Crystal record: Ga3SbNAs3 (Amm2)

Ga3SbNAs3 was built from Ga3AlNAs3 (Amm2; itself made from GaAs by substitution) by replacing Al by Sb.

Structure relaxed by r2SCAN in our DFT code. Relaxed separately: the machine-learned potential PET-MAD-S 1.6 and BEEF-vdW (VASP).

Computing times, on virtual CPUs of a shared AMD EPYC server
Method | k-points | One run
r2SCAN (our DFT code) | 10×6×6 | 2.6 min on 1 CPU
BEEF-vdW (VASP) | 10×6×6 | not given
r2SCAN+SOC (our DFT code) | 10×6×6 | 5.8 min on 2 CPUs
HSE06 (our DFT code) | 10×6×6 | 4.1 min on 12 CPUs
PET-MAD-S 1.6 | n/a | under 1 s on 1 CPU
One run is the wall time to compute the 8-atom cell from scratch, at fixed geometry with those k-points, plus any analysis of its bands, orbitals and charges, which differs between methods.

A machine-learned potential finds that this structure, once disturbed, distorts and gains at least 22 meV per atom. BEEF-vdW is a GGA with nonlocal correlation for dispersion forces, fitted with surface chemistry in mind. The density of states is a broadened average over interpolated bands, and can be 20% or more from the value at the Fermi level itself.

data_Ga3SbNAs3
_symmetry_space_group_name_H-M 'Amm2'
_symmetry_Int_Tables_number 38
_cell_length_a 3.873
_cell_length_b 7.798
_cell_length_c 11.311
_cell_angle_alpha 90
_cell_angle_beta 90
_cell_angle_gamma 90
loop_
_atom_site_label
_atom_site_fract_x
_atom_site_fract_y
_atom_site_fract_z
N1 0 0 0.6445
Sb1 0.5 0 0.9697
Ga1 0 0.285 0.2384
Ga2 0.5 0 0.5594
As1 0 0 0.1277
As2 0.5 0.192 0.3609

At 0 K, r2SCAN finds no imaginary vibration at the zone centre, though PBEsol in our DFT code finds almost no stiffness against one strain. In r2SCAN it is unstable against its elements.

Property | r2SCAN | PET-MAD-S 1.6 | BEEF-vdW
Formation energy (eV/atom) | 0.037 | 0.047 | 0.070
Volume per atom (Å³) | 21.35 | 20.96 | 23.13
Bulk modulus (GPa) | n/a | 58 | n/a
Density of states at E_F (states/eV per atom) | 0.33 | n/a | 0.37
Highest phonon at Γ (cm⁻¹) | 499 | 495 | n/a

It has no band gap in r2SCAN. It has none in HSE06 either.